Relaxed structures: TaZr2Se6

In TaZr2Se6, every Se atom was replaced by S or Te. Each began in the structure of TaZr2Se6, and the atoms and the lattice relaxed within its symmetry.

TaZr2Se6 (P-3m1), relaxed in r2SCAN+D3(BJ) (our DFT code):
{"group": "P-3m1", "cell": {"a": 3.685, "c": 18.559}, "sites": [["Se", "2d", "1/3", "2/3", 0.0833], ["Se", "2d", "1/3", "2/3", 0.4188], ["Se", "2d", "1/3", "2/3", 0.755], ["Ta", "1a", 0, 0, 0], ["Zr", "2c", 0, 0, 0.3321]]}

TaZr2Se6 (P-3m1), relaxed in rVV10 (our DFT code):
{"group": "P-3m1", "cell": {"a": 3.727, "c": 18.607}, "sites": [["Se", "2d", "1/3", "2/3", 0.085], ["Se", "2d", "1/3", "2/3", 0.4201], ["Se", "2d", "1/3", "2/3", 0.7563], ["Ta", "1a", 0, 0, 0], ["Zr", "2c", 0, 0, 0.3321]]}

TaZr2Se6 (P-3m1), relaxed in r2SCAN+rVV10 (our DFT code):
{"group": "P-3m1", "cell": {"a": 3.689, "c": 18.597}, "sites": [["Se", "2d", "1/3", "2/3", 0.0832], ["Se", "2d", "1/3", "2/3", 0.4186], ["Se", "2d", "1/3", "2/3", 0.755], ["Ta", "1a", 0, 0, 0], ["Zr", "2c", 0, 0, 0.332]]}

TaZr2Se6 (P-3m1), relaxed in HSE06+D3(BJ) (our DFT code):
{"group": "P-3m1", "cell": {"a": 3.612, "c": 17.845}, "sites": [["Se", "2d", "1/3", "2/3", 0.0878], ["Se", "2d", "1/3", "2/3", 0.4227], ["Se", "2d", "1/3", "2/3", 0.7595], ["Ta", "1a", 0, 0, 0], ["Zr", "2c", 0, 0, 0.3318]]}

TaZr2Se6 (P-3m1), relaxed in LDA (SIESTA):
{"group": "P-3m1", "cell": {"a": 3.618, "c": 17.918}, "sites": [["Se", "2d", "1/3", "2/3", 0.0877], ["Se", "2d", "1/3", "2/3", 0.423], ["Se", "2d", "1/3", "2/3", 0.7594], ["Ta", "1a", 0, 0, 0], ["Zr", "2c", 0, 0, 0.332]]}

TaZr2S6 (P-3m1), relaxed in rVV10 (our DFT code):
{"group": "P-3m1", "cell": {"a": 3.605, "c": 17.562}, "sites": [["S", "2d", "1/3", "2/3", 0.0826], ["S", "2d", "1/3", "2/3", 0.4175], ["S", "2d", "1/3", "2/3", 0.7539], ["Ta", "1a", 0, 0, 0], ["Zr", "2c", 0, 0, 0.332]]}

TaZr2S6 (P-3m1), relaxed in r2SCAN+rVV10 (our DFT code):
{"group": "P-3m1", "cell": {"a": 3.572, "c": 17.622}, "sites": [["S", "2d", "1/3", "2/3", 0.081], ["S", "2d", "1/3", "2/3", 0.4163], ["S", "2d", "1/3", "2/3", 0.7529], ["Ta", "1a", 0, 0, 0], ["Zr", "2c", 0, 0, 0.3318]]}

TaZr2S6 (P-3m1), relaxed in HSE06+D3(BJ) (our DFT code):
{"group": "P-3m1", "cell": {"a": 3.513, "c": 16.963}, "sites": [["S", "2d", "1/3", "2/3", 0.085], ["S", "2d", "1/3", "2/3", 0.4199], ["S", "2d", "1/3", "2/3", 0.7564], ["Ta", "1a", 0, 0, 0], ["Zr", "2c", 0, 0, 0.3319]]}

TaZr2Te6 (P-3m1), relaxed in rVV10 (our DFT code):
{"group": "P-3m1", "cell": {"a": 3.924, "c": 20.323}, "sites": [["Ta", "1a", 0, 0, 0], ["Te", "2d", "1/3", "2/3", 0.0862], ["Te", "2d", "1/3", "2/3", 0.4228], ["Te", "2d", "1/3", "2/3", 0.7588], ["Zr", "2c", 0, 0, 0.3321]]}

TaZr2Te6 (P-3m1), relaxed in r2SCAN+rVV10 (our DFT code):
{"group": "P-3m1", "cell": {"a": 3.887, "c": 20.296}, "sites": [["Ta", "1a", 0, 0, 0], ["Te", "2d", "1/3", "2/3", 0.0846], ["Te", "2d", "1/3", "2/3", 0.4214], ["Te", "2d", "1/3", "2/3", 0.7576], ["Zr", "2c", 0, 0, 0.3321]]}

TaZr2Te6 (P-3m1), relaxed in HSE06+D3(BJ) (our DFT code):
{"group": "P-3m1", "cell": {"a": 3.761, "c": 19.285}, "sites": [["Ta", "1a", 0, 0, 0], ["Te", "2d", "1/3", "2/3", 0.0905], ["Te", "2d", "1/3", "2/3", 0.4273], ["Te", "2d", "1/3", "2/3", 0.7634], ["Zr", "2c", 0, 0, 0.332]]}

TaZr2Te6 (P-3m1), relaxed in LDA (SIESTA):
{"group": "P-3m1", "cell": {"a": 3.783, "c": 19.62}, "sites": [["Ta", "1a", 0, 0, 0], ["Te", "2d", "1/3", "2/3", 0.0889], ["Te", "2d", "1/3", "2/3", 0.4258], ["Te", "2d", "1/3", "2/3", 0.7621], ["Zr", "2c", 0, 0, 0.3319]]}

TaZr2S6 (P-3m1), held on the lattice of TaZr2Se6, relaxed in r2SCAN+D3(BJ) (our DFT code):
{"group": "P-3m1", "cell": {"a": 3.685, "c": 18.558}, "sites": [["S", "2d", "1/3", "2/3", 0.0744], ["S", "2d", "1/3", "2/3", 0.4088], ["S", "2d", "1/3", "2/3", 0.7466], ["Ta", "1a", 0, 0, 0], ["Zr", "2c", 0, 0, 0.3312]]}

TaZr2S6 (P-3m1), held on the lattice of TaZr2Se6, relaxed in rVV10 (our DFT code):
{"group": "P-3m1", "cell": {"a": 3.727, "c": 18.607}, "sites": [["S", "2d", "1/3", "2/3", 0.0754], ["S", "2d", "1/3", "2/3", 0.4092], ["S", "2d", "1/3", "2/3", 0.7475], ["Ta", "1a", 0, 0, 0], ["Zr", "2c", 0, 0, 0.331]]}

TaZr2S6 (P-3m1), held on the lattice of TaZr2Se6, relaxed in r2SCAN+rVV10 (our DFT code):
{"group": "P-3m1", "cell": {"a": 3.689, "c": 18.596}, "sites": [["S", "2d", "1/3", "2/3", 0.0743], ["S", "2d", "1/3", "2/3", 0.4086], ["S", "2d", "1/3", "2/3", 0.7466], ["Ta", "1a", 0, 0, 0], ["Zr", "2c", 0, 0, 0.3311]]}

TaZr2S6 (P-3m1), held on the lattice of TaZr2Se6, relaxed in HSE06+D3(BJ) (our DFT code):
{"group": "P-3m1", "cell": {"a": 3.612, "c": 17.85}, "sites": [["S", "2d", "1/3", "2/3", 0.0789], ["S", "2d", "1/3", "2/3", 0.4134], ["S", "2d", "1/3", "2/3", 0.7503], ["Ta", "1a", 0, 0, 0], ["Zr", "2c", 0, 0, 0.3316]]}
